Relaxed structures: InGa2N3

In InGa2N3, one In atom in 4 was replaced by Cd, Sn or Pb. All runs used one cell of 24 atoms, in which the atoms and the lattice relaxed.

InGa2N3 (Pmn21), relaxed in r2SCAN (VASP):
{"group": "Pmn2_1", "cell": {"a": 3.289, "b": 10.005, "c": 4.634}, "sites": [["Ga", "2a", 0, 0.0772, 0.0043], ["Ga", "2a", 0, 0.7648, 0.0015], ["In", "2a", 0, 0.4071, 0.0027], ["N", "2a", 0, 0.2301, 0.2665], ["N", "2a", 0, 0.5981, 0.2128], ["N", "2a", 0, 0.92, 0.2622]]}

InGa2N3 (Pmn21), relaxed in BEEF-vdW (VASP):
{"group": "Pmn2_1", "cell": {"a": 3.333, "b": 10.127, "c": 4.702}, "sites": [["Ga", "2a", 0, 0.0773, 0.0046], ["Ga", "2a", 0, 0.7644, 0.0014], ["In", "2a", 0, 0.4074, 0.0019], ["N", "2a", 0, 0.2304, 0.2665], ["N", "2a", 0, 0.5981, 0.2139], ["N", "2a", 0, 0.9199, 0.2618]]}

Cd substituting for In in InGa2N3 (Pmn21), 1 in 4, spin-polarized, relaxed in PBEsol (VASP):
24
Lattice="-3.256 0.0007 -4.6498 3.256 0.0007 -4.6498 0 -10.0171 0.0015" pbc="T T T"
N 0.003 -7.718 -5.884
N 0.004 -0.794 -5.87
N -0.037 -4.023 -5.594
Ga -0.002 -9.246 -4.668
In -0.003 -5.934 -4.669
Ga -3.246 -2.347 -4.649
Ga -0.01 -2.347 -4.649
N 1.628 -2.296 -3.56
N -1.628 -2.242 -3.586
N -1.628 -9.222 -3.544
N 1.628 -9.214 -3.538
N -1.628 -6.06 -3.334
N 1.628 -5.992 -3.307
Cd -1.628 -4.082 -2.387
In 1.628 -4.073 -2.354
Ga -1.628 -7.679 -2.336
Ga 1.628 -7.662 -2.327
Ga -1.628 -0.777 -2.346
Ga 1.628 -0.769 -2.341
N -0.003 -7.718 -1.235
N -0.004 -0.795 -1.22
N 0.037 -4.023 -0.944
Ga 0.002 -9.246 -0.018
In 0.003 -5.935 -0.02

Cd substituting for In in InGa2N3 (Pmn21), 1 in 4, spin-polarized, relaxed in BEEF-vdW (VASP):
24
Lattice="-3.3091 0.0003 -4.7246 3.3091 0.0003 -4.7246 0 -10.1858 0.0007" pbc="T T T"
N 0.003 -7.847 -5.981
N 0.004 -0.806 -5.964
N -0.047 -4.091 -5.676
Ga -0.003 -9.4 -4.746
In -0.003 -6.039 -4.74
Ga -3.298 -2.383 -4.724
Ga -0.011 -2.383 -4.724
N -1.655 -9.377 -3.601
N 1.655 -9.369 -3.596
N -1.655 -2.273 -3.646
N 1.655 -2.338 -3.617
N -1.655 -6.172 -3.394
N 1.655 -6.094 -3.363
Ga -1.655 -7.81 -2.376
Ga 1.655 -7.793 -2.367
Cd -1.655 -4.152 -2.427
In 1.655 -4.142 -2.39
Ga -1.655 -0.788 -2.387
Ga 1.655 -0.782 -2.382
N -0.003 -7.847 -1.256
N -0.004 -0.807 -1.239
N 0.047 -4.091 -0.952
Ga 0.003 -9.401 -0.022
In 0.003 -6.039 -0.015

Sn substituting for In in InGa2N3 (Pmn21), 1 in 4, relaxed in r2SCAN (VASP):
24
Lattice="-3.2937 0.0012 -4.647 3.2937 0.0012 -4.647 0 -10.0476 0.0025" pbc="T T T"
Ga 1.647 -7.691 -6.956
N -0.004 -7.743 -5.879
N -0.003 -0.801 -5.859
N 0.036 -4.023 -5.675
Ga 0.001 -9.269 -4.657
In 0.003 -5.963 -4.662
Ga 0.016 -2.35 -4.655
Ga 3.278 -2.35 -4.655
N 1.647 -2.303 -3.56
N -1.647 -9.245 -3.532
N 1.647 -9.248 -3.535
N -1.647 -2.337 -3.548
N -1.647 -5.979 -3.286
N 1.647 -6.025 -3.317
In 1.647 -4.103 -2.363
Ga 1.647 -7.69 -2.326
Sn -1.647 -4.096 -2.339
Ga -1.647 -0.762 -2.33
Ga 1.647 -0.77 -2.342
N 0.004 -7.744 -1.232
N 0.003 -0.802 -1.212
N -0.036 -4.024 -1.028
Ga -0.001 -9.27 -0.01
In -0.003 -5.964 -0.015

Sn substituting for In in InGa2N3 (Pmn21), 1 in 4, relaxed in PBEsol (VASP):
24
Lattice="-3.2859 0.0011 -4.6369 3.2859 0.0011 -4.6369 0 -10.0178 0.0025" pbc="T T T"
Ga 1.643 -7.668 -6.937
N -0.005 -7.721 -5.866
N -0.004 -0.798 -5.846
N 0.032 -4.012 -5.662
In 0.002 -5.944 -4.654
Ga 0.001 -9.242 -4.645
Ga 0.016 -2.342 -4.644
Ga 3.27 -2.342 -4.644
N 1.643 -2.296 -3.552
N -1.643 -9.217 -3.522
N 1.643 -9.22 -3.527
N -1.643 -2.328 -3.542
N -1.643 -5.965 -3.281
N 1.643 -6.007 -3.311
In 1.643 -4.092 -2.361
Ga 1.643 -7.667 -2.321
Sn -1.643 -4.086 -2.335
Ga -1.643 -0.759 -2.322
Ga 1.643 -0.767 -2.335
N 0.005 -7.722 -1.229
N 0.004 -0.799 -1.209
N -0.032 -4.013 -1.025
Ga -0.001 -9.243 -0.008
In -0.002 -5.945 -0.017

Sn substituting for In in InGa2N3 (Pmn21), 1 in 4, relaxed in BEEF-vdW (VASP):
24
Lattice="-3.3395 0.0006 -4.7138 3.3395 0.0006 -4.7138 0 -10.174 0.0013" pbc="T T T"
Ga 1.67 -7.786 -7.055
N -0.004 -7.838 -5.964
N -0.003 -0.812 -5.942
N 0.035 -4.075 -5.76
Ga 0.001 -9.385 -4.726
In 0.004 -6.037 -4.726
Ga 0.017 -2.381 -4.723
Ga 3.322 -2.381 -4.723
N -1.67 -9.361 -3.582
N 1.67 -9.364 -3.586
N -1.67 -2.371 -3.6
N 1.67 -2.336 -3.611
N 1.67 -6.101 -3.369
N -1.67 -6.053 -3.339
Ga 1.67 -7.786 -2.36
Sn -1.67 -4.15 -2.367
In 1.67 -4.157 -2.395
Ga -1.67 -0.772 -2.365
Ga 1.67 -0.781 -2.377
N 0.004 -7.839 -1.25
N 0.003 -0.813 -1.228
N -0.035 -4.076 -1.047
Ga -0.001 -9.386 -0.012
In -0.004 -6.038 -0.012

Pb substituting for In in InGa2N3 (Pmn21), 1 in 4, spin-polarized, relaxed in r2SCAN (VASP):
24
Lattice="-3.2972 0.0028 -4.646 3.2972 0.0028 -4.646 0 -10.1454 0.0059" pbc="T T T"
N 0.004 -7.825 -5.879
N 0.008 -0.794 -5.868
N -0.034 -4.073 -5.57
Ga -0.002 -9.36 -4.66
In 0.011 -6.043 -4.657
In 3.286 -6.043 -4.657
Ga 0.009 -2.345 -4.652
Ga 3.288 -2.345 -4.652
N -1.649 -2.206 -3.607
N -1.649 -9.337 -3.547
N 1.649 -9.33 -3.531
N 1.649 -2.322 -3.546
N -1.649 -6.197 -3.355
N 1.649 -6.067 -3.29
Pb -1.649 -4.139 -2.38
Ga -1.649 -7.81 -2.323
Ga 1.649 -7.762 -2.322
In 1.649 -4.126 -2.337
Ga 1.649 -0.769 -2.341
Ga -1.649 -0.739 -2.344
N -0.004 -7.828 -1.233
N -0.008 -0.797 -1.222
N 0.034 -4.076 -0.924
Ga 0.002 -9.362 -0.014

Pb substituting for In in InGa2N3 (Pmn21), 1 in 4, spin-polarized, relaxed in PBEsol (VASP):
24
Lattice="-3.2895 0.0027 -4.6381 3.2895 0.0027 -4.6381 0 -10.1095 0.0058" pbc="T T T"
N 0.004 -7.797 -5.87
N 0.008 -0.792 -5.857
N -0.033 -4.058 -5.566
In 0.011 -6.019 -4.651
Ga -0.001 -9.326 -4.65
Ga 0.01 -2.339 -4.643
Ga 3.28 -2.339 -4.643
N -1.645 -2.206 -3.598
N -1.645 -9.304 -3.54
N 1.645 -9.297 -3.524
N 1.645 -2.313 -3.541
N -1.645 -6.169 -3.348
N 1.645 -6.047 -3.286
Pb -1.645 -4.127 -2.377
Ga -1.645 -7.781 -2.317
Ga 1.645 -7.733 -2.317
In 1.645 -4.114 -2.336
Ga 1.645 -0.767 -2.335
Ga -1.645 -0.739 -2.337
N -0.004 -7.8 -1.231
N -0.008 -0.795 -1.219
N 0.033 -4.06 -0.928
Ga 0.001 -9.329 -0.012
In -0.011 -6.021 -0.013

Pb substituting for In in InGa2N3 (Pmn21), 1 in 4, spin-polarized, relaxed in BEEF-vdW (VASP):
24
Lattice="-3.3428 0.0018 -4.7153 3.3428 0.0018 -4.7153 0 -10.269 0.0039" pbc="T T T"
N 0.005 -7.919 -5.97
N 0.008 -0.805 -5.954
N -0.039 -4.121 -5.658
Ga -0.002 -9.472 -4.733
In 0.011 -6.116 -4.725
In 3.332 -6.116 -4.725
Ga 0.009 -2.377 -4.72
Ga 3.334 -2.377 -4.72
N -1.671 -2.242 -3.657
N -1.671 -9.452 -3.599
N 1.671 -9.444 -3.585
N 1.671 -2.353 -3.601
N -1.671 -6.272 -3.411
N 1.671 -6.142 -3.347
Ga -1.671 -7.903 -2.36
Ga 1.671 -7.854 -2.359
Pb -1.671 -4.195 -2.409
In 1.671 -4.18 -2.37
Ga -1.671 -0.752 -2.38
Ga 1.671 -0.781 -2.377
N -0.005 -7.921 -1.255
N -0.008 -0.807 -1.239
N 0.039 -4.123 -0.943
Ga 0.002 -9.474 -0.017
